CoNi5Cu2 (Pm)

This crystal was built from Ni3Cu (R-3m; itself made from Ni by substitution) by replacing 16.7% of the Ni by Co in an ordered pattern.

PBEsol: plane-wave DFT (Quantum ESPRESSO), gave the structure
PET-OMat-S: machine-learned potential, relaxed for itself
LDA: all-electron DFT (FLEUR), at the PBEsol geometry

Computing times, on virtual CPUs of a shared server
Method | k-points | One run
PBEsol (Quantum ESPRESSO) | 14×8×4 | 6.5 min on 16 CPUs
LDA (FLEUR) | 14×8×4 | not given
PET-OMat-S | n/a | under 1 s on 1 CPU
One run is the wall time to compute the 8-atom cell from scratch, at fixed geometry with those k-points, plus any analysis of its bands, orbitals and charges, which differs between methods.

The density of states is a broadened average over interpolated bands, and can be 20% or more from the value at the Fermi level itself. The spins were started parallel, and another order may lie lower.

Property | Method and value
Formation energy (eV/atom) | PBEsol gives 0.029, PET-OMat-S gives 0.029
Spin moment per atom (μB) | PBEsol gives 0.56, LDA gives 0.50
Volume per atom (Å³) | PBEsol gives 10.58, PET-OMat-S gives 11.00
Bulk modulus (GPa) | PET-OMat-S gives 187
Density of states within 0.4 eV of E_F (states/eV per atom) | PBEsol gives 1.18, LDA gives 1.26

It has no band gap in PBEsol, and the states at the Fermi level are mainly Ni d.

At 0 K, PET-OMat-S finds no imaginary vibration in a supercell of 64 atoms. In PBEsol it is unstable against its elements.

data_CoNi5Cu2
_symmetry_space_group_name_H-M 'Pm'
_symmetry_Int_Tables_number 6
_cell_length_a 4.268
_cell_length_b 2.455
_cell_length_c 8.198
_cell_angle_alpha 90
_cell_angle_beta 99.77
_cell_angle_gamma 90
loop_
_atom_site_label
_atom_site_fract_x
_atom_site_fract_y
_atom_site_fract_z
Co1 0.7513 0 0.2572
Ni1 0.2506 0.5 0.2535
Ni2 0.2493 0 0.7468
Ni3 0.7482 0.5 0.7455
Ni4 0.0005 0.5 0.4988
Ni5 0.5016 0 0.499
Cu1 0.9989 0 0.9994
Cu2 0.4997 0.5 0.9998